Crystal record: CsAg2BrCl2 (Cmcm)

This crystal was modelled from CsCu2Br3 (Cmcm) by replacing Cu by Ag, then replacing 66.7% of the Br by Cl in an ordered pattern.

How was it computed?
Structure relaxed by r2SCAN in the program VASP. Also run on that structure: the hybrid HSE06@PBE (GPAW). Relaxed separately: PBEsol (GPAW).

Computing times, on virtual CPUs of a shared Intel Xeon server
Method | k-points | One run
r2SCAN (VASP) | 3×3×4 | not given
r2SCAN (GPAW) | 3×3×4 | 8.1 min on 8 CPUs
PBEsol (GPAW) | 3×3×4 | 4.4 min on 2 CPUs
TPSS (Quantum ESPRESSO) | 3×3×4 | not given
HSE06@PBE (GPAW) | 2×2×2 | 2 min on 4 CPUs
One run is the wall time to compute the 12-atom cell from scratch, at fixed geometry with those k-points, plus any analysis of its bands, orbitals and charges, which differs between methods.

The formation energy's elemental references include the Br2 molecule.

Where are the atoms?
The crystal is orthorhombic (Cmcm). Its primitive cell in fractional coordinates:
a, b, c = 8.347, 8.347, 5.771 Å; α, β, γ = 90°, 90°, 107.61°
Ag 0.1894 0.1894 0
Ag 0.8106 0.8106 0.5
Ag 0.8106 0.8106 0
Ag 0.1894 0.1894 0.5
Br 0.1158 0.8842 0.75
Br 0.8842 0.1158 0.25
Cl 0.1653 0.4314 0.75
Cl 0.8347 0.5686 0.25
Cl 0.4314 0.1653 0.25
Cl 0.5686 0.8347 0.75
Cs 0.7058 0.2942 0.75
Cs 0.2942 0.7058 0.25

What does the calculation predict?
Property | Method and value
Band gap (eV) | r2SCAN gives 2.65, HSE06@PBE gives 3.47, PBEsol gives 2.15
Formation energy (eV/atom) | r2SCAN gives −1.131, PBEsol gives −0.961
Volume per atom (Å³) | r2SCAN gives 31.94, PBEsol gives 30.40
Harmonic-mean electron mass (m_e) | r2SCAN gives 0.433, PBEsol gives 0.383
Harmonic-mean hole mass (m_e) | r2SCAN gives 1.60, PBEsol gives 1.40

In r2SCAN the gap is direct; the valence edge is mainly Ag d, Cl p and Br p. The machine-learned potential SevenNet-l3i5 disagrees on the volume per atom, giving 34.57 Å³.

What is known of its stability?
At 0 K, the machine-learned potential SevenNet-l3i5 finds no imaginary vibration in a supercell of 24 atoms.